Relaxed structures: TlCoB2O6

In TlCoB2O6, one Co atom in 4 was replaced by Mn, Ni or Rh. All runs used one cell of 40 atoms, in which the atoms and the lattice relaxed.

TlCoB2O6 (R-3), relaxed in r2SCAN+rVV10:
{"group": "R-3", "cell": {"a": 4.686, "c": 14.925}, "sites": [["B", "6c", 0, 0, 0.2376], ["Co", "3b", 0, 0, 0.5], ["O", "18f", 0.0226, 0.6273, 0.9079], ["Tl", "3a", 0, 0, 0]]}

Mn substituting for Co in TlCoB2O6 (R-3), 1 in 4, spin-polarized, relaxed in r2SCAN (doubtful: the cells may be in different spin or electronic states, so their differences needn't come from the stated change):
{"group": "R-3", "cell": {"a": 9.544, "c": 15.272}, "sites": [["B", "6c", 0, 0, 0.246], ["B", "18f", 0.0018, 0.5047, 0.2408], ["Co", "9d", 0, 0.5, 0.5], ["Mn", "3b", 0, 0, 0.5], ["O", "18f", 0.0128, 0.319, 0.0895], ["O", "18f", 0.0131, 0.863, 0.7531], ["O", "18f", 0.0205, 0.8179, 0.0877], ["O", "18f", 0.0329, 0.1775, 0.5719], ["Tl", "3a", 0, 0, 0], ["Tl", "9e", 0, 0.5, 0]]}

Mn substituting for Co in TlCoB2O6 (R-3), 1 in 4, spin-polarized, relaxed in PBEsol (doubtful: the cells may be in different spin or electronic states, so their differences needn't come from the stated change):
{"group": "R-3", "cell": {"a": 9.549, "c": 15.187}, "sites": [["B", "6c", 0, 0, 0.245], ["B", "18f", 0.0021, 0.5043, 0.2405], ["Co", "9d", 0, 0.5, 0.5], ["Mn", "3b", 0, 0, 0.5], ["O", "18f", 0.0129, 0.3182, 0.089], ["O", "18f", 0.0152, 0.8638, 0.7537], ["O", "18f", 0.0189, 0.8162, 0.0887], ["O", "18f", 0.0324, 0.1769, 0.5716], ["Tl", "3a", 0, 0, 0], ["Tl", "9e", 0, 0.5, 0]]}

Mn substituting for Co in TlCoB2O6 (R-3), 1 in 4, spin-polarized, relaxed in r2SCAN+rVV10 (doubtful: the cells may be in different spin or electronic states, so their differences needn't come from the stated change):
{"group": "R-3", "cell": {"a": 9.53, "c": 15.159}, "sites": [["B", "6c", 0, 0, 0.2458], ["B", "18f", 0.0018, 0.5045, 0.241], ["Co", "9d", 0, 0.5, 0.5], ["Mn", "3b", 0, 0, 0.5], ["O", "18f", 0.0129, 0.319, 0.0892], ["O", "18f", 0.0133, 0.863, 0.7532], ["O", "18f", 0.0201, 0.8175, 0.0875], ["O", "18f", 0.0324, 0.1772, 0.5721], ["Tl", "3a", 0, 0, 0], ["Tl", "9e", 0, 0.5, 0]]}

Ni substituting for Co in TlCoB2O6 (R-3), 1 in 4, spin-polarized, relaxed in r2SCAN (doubtful: the cells may be in different spin or electronic states, so their differences needn't come from the stated change):
{"group": "R-3", "cell": {"a": 9.535, "c": 15.244}, "sites": [["B", "6c", 0, 0, 0.244], ["B", "18f", 0.0009, 0.5007, 0.2414], ["Co", "9d", 0, 0.5, 0.5], ["Ni", "3b", 0, 0, 0.5], ["O", "18f", 0.0131, 0.8629, 0.7553], ["O", "18f", 0.0141, 0.3167, 0.0914], ["O", "18f", 0.0162, 0.8172, 0.0877], ["O", "18f", 0.0309, 0.1814, 0.5761], ["Tl", "3a", 0, 0, 0], ["Tl", "9e", 0, 0.5, 0]]}

Ni substituting for Co in TlCoB2O6 (R-3), 1 in 4, spin-polarized, relaxed in PBEsol (doubtful):
{"group": "R-3", "cell": {"a": 9.401, "c": 15.048}, "sites": [["B", "6c", 0, 0, 0.2358], ["B", "18f", 0.002, 0.5023, 0.7626], ["Co", "9d", 0, 0.5, 0.5], ["Ni", "3b", 0, 0, 0.5], ["O", "18f", 0.0084, 0.813, 0.0932], ["O", "18f", 0.0116, 0.3121, 0.0937], ["O", "18f", 0.0212, 0.8651, 0.7601], ["O", "18f", 0.0317, 0.1807, 0.5772], ["Tl", "3a", 0, 0, 0], ["Tl", "9e", 0, 0.5, 0]]}

Ni substituting for Co in TlCoB2O6 (R-3), 1 in 4, spin-polarized, relaxed in r2SCAN+rVV10 (doubtful: the cells may be in different spin or electronic states, so their differences needn't come from the stated change):
{"group": "R-3", "cell": {"a": 9.522, "c": 15.135}, "sites": [["B", "6c", 0, 0, 0.244], ["B", "18f", 0.001, 0.5009, 0.2416], ["Co", "9d", 0, 0.5, 0.5], ["Ni", "3b", 0, 0, 0.5], ["O", "18f", 0.0133, 0.8629, 0.7553], ["O", "18f", 0.0139, 0.3167, 0.0913], ["O", "18f", 0.0162, 0.817, 0.0874], ["O", "18f", 0.0307, 0.1809, 0.5762], ["Tl", "3a", 0, 0, 0], ["Tl", "9e", 0, 0.5, 0]]}

Rh substituting for Co in TlCoB2O6 (R-3), 1 in 4, relaxed in r2SCAN:
{"group": "R-3", "cell": {"a": 9.439, "c": 15.143}, "sites": [["B", "6c", 0, 0, 0.2368], ["B", "18f", 0.0053, 0.503, 0.7609], ["Co", "9d", 0, 0.5, 0.5], ["O", "18f", 0.0094, 0.8154, 0.092], ["O", "18f", 0.0124, 0.3137, 0.0937], ["O", "18f", 0.0194, 0.8648, 0.7596], ["O", "18f", 0.0333, 0.1849, 0.5795], ["Rh", "3b", 0, 0, 0.5], ["Tl", "3a", 0, 0, 0], ["Tl", "9e", 0, 0.5, 0]]}

Rh substituting for Co in TlCoB2O6 (R-3), 1 in 4, relaxed in PBEsol:
{"group": "R-3", "cell": {"a": 9.436, "c": 15.127}, "sites": [["B", "6c", 0, 0, 0.2356], ["B", "18f", 0.0054, 0.503, 0.7621], ["Co", "9d", 0, 0.5, 0.5], ["O", "18f", 0.0084, 0.814, 0.0927], ["O", "18f", 0.0111, 0.312, 0.0942], ["O", "18f", 0.0209, 0.8652, 0.7602], ["O", "18f", 0.0343, 0.1838, 0.5786], ["Rh", "3b", 0, 0, 0.5], ["Tl", "3a", 0, 0, 0], ["Tl", "9e", 0, 0.5, 0]]}

Rh substituting for Co in TlCoB2O6 (R-3), 1 in 4, relaxed in r2SCAN+rVV10:
{"group": "R-3", "cell": {"a": 9.426, "c": 15.041}, "sites": [["B", "6c", 0, 0, 0.2368], ["B", "18f", 0.0053, 0.503, 0.7608], ["Co", "9d", 0, 0.5, 0.5], ["O", "18f", 0.0092, 0.8153, 0.0919], ["O", "18f", 0.0122, 0.3136, 0.0935], ["O", "18f", 0.0194, 0.8646, 0.7595], ["O", "18f", 0.0333, 0.1848, 0.5797], ["Rh", "3b", 0, 0, 0.5], ["Tl", "3a", 0, 0, 0], ["Tl", "9e", 0, 0.5, 0]]}
